Relaxed structures: ScCu3In2O6

Films of ScCu3In2O6 with (010) faces were cut to different thicknesses. Each has the bulk's composition, and bare surfaces. Indices refer to the conventional cell of the ordered crystal (C2/m). On the hexagonal axes of the simpler crystal in which Sc and In aren't told apart, (010) is of the type {11-20}. The in-plane lattice was held at the bulk's, and all atoms relaxed.

ScCu3In2O6 (C2/m), relaxed in PBEsol:
{"group": "C2/m", "cell": {"a": 5.68, "b": 9.841, "c": 6.022, "beta": 108.27}, "sites": [["Cu", "2b", 0, 0.5, 0], ["Cu", "4g", 0, 0.1617, 0], ["In", "4h", 0, 0.3333, 0.5], ["O", "4i", 0.1139, 0.5, 0.3173], ["O", "8j", 0.1021, 0.1626, 0.3175], ["Sc", "2c", 0, 0, 0.5]]}

The (010) surface of ScCu3In2O6 (C2/m), 4.9 Å film, relaxed in PBEsol:
12
Lattice="6.0218 -0.001 0 -1.7787 5.3945 0 0 0 16.2801" pbc="T T F"
In 3.011 -0.001 6.584
O 3.46 1.989 6.586
O 0.783 3.404 6.586
Cu -0.889 2.697 6.682
Cu 0 0 8.14
O 1.651 0.66 8.14
Sc 2.122 2.697 8.14
O 2.593 4.733 8.14
Cu -0.889 2.697 9.598
In 3.011 -0.001 9.696
O 3.46 1.989 9.694
O 0.783 3.404 9.694

The (010) surface of ScCu3In2O6 (C2/m), 9.8 Å film, relaxed in PBEsol:
24
Lattice="6.0218 -0.001 0 -1.7787 5.3945 0 0 0 21.1999" pbc="T T F"
O 3.465 1.984 6.56
O 0.778 3.41 6.56
In 3.011 -0.001 6.669
Cu -0.889 2.697 6.685
Sc 2.122 2.697 8.011
O 1.677 0.643 8.211
O 2.566 4.751 8.211
Cu 0 0 8.269
O 3.4 2.141 9.693
Cu -0.889 2.697 9.672
O 0.843 3.253 9.693
In 3.011 -0.001 9.856
In 2.122 2.697 11.344
Cu 0 0 11.528
O 1.733 0.555 11.507
O 2.511 4.838 11.507
Cu -0.889 2.697 12.931
O 3.455 2.053 12.989
O 0.788 3.34 12.989
Sc 3.011 -0.001 13.189
Cu 0 0 14.515
In 2.122 2.697 14.531
O 1.667 0.712 14.64
O 2.576 4.681 14.64

The (010) surface of ScCu3In2O6 (C2/m), 14.8 Å film, relaxed in PBEsol:
36
Lattice="6.0218 -0.001 0 -1.7787 5.3945 0 0 0 26.1197" pbc="T T F"
In 3.011 -0.001 6.648
O 3.465 1.986 6.571
O 0.778 3.407 6.571
Cu -0.889 2.697 6.689
Sc 2.122 2.697 8.032
O 1.676 0.642 8.193
O 2.567 4.752 8.193
Cu 0 0 8.259
O 3.395 2.145 9.717
Cu -0.889 2.697 9.694
O 0.848 3.249 9.717
In 3.011 -0.001 9.82
In 2.122 2.697 11.402
Cu 0 0 11.48
O 1.726 0.552 11.473
O 2.517 4.842 11.473
Sc 3.011 -0.001 13.06
O 3.422 2.085 13.06
Cu -0.889 2.697 13.06
O 0.821 3.308 13.06
Cu 0 0 14.64
O 1.726 0.552 14.647
O 2.517 4.842 14.647
In 2.122 2.697 14.718
In 3.011 -0.001 16.3
O 3.395 2.145 16.402
Cu -0.889 2.697 16.426
O 0.848 3.249 16.402
Cu 0 0 17.861
O 1.676 0.642 17.927
O 2.567 4.752 17.927
Sc 2.122 2.697 18.088
Cu -0.889 2.697 19.431
In 3.011 -0.001 19.472
O 3.465 1.986 19.549
O 0.778 3.407 19.549
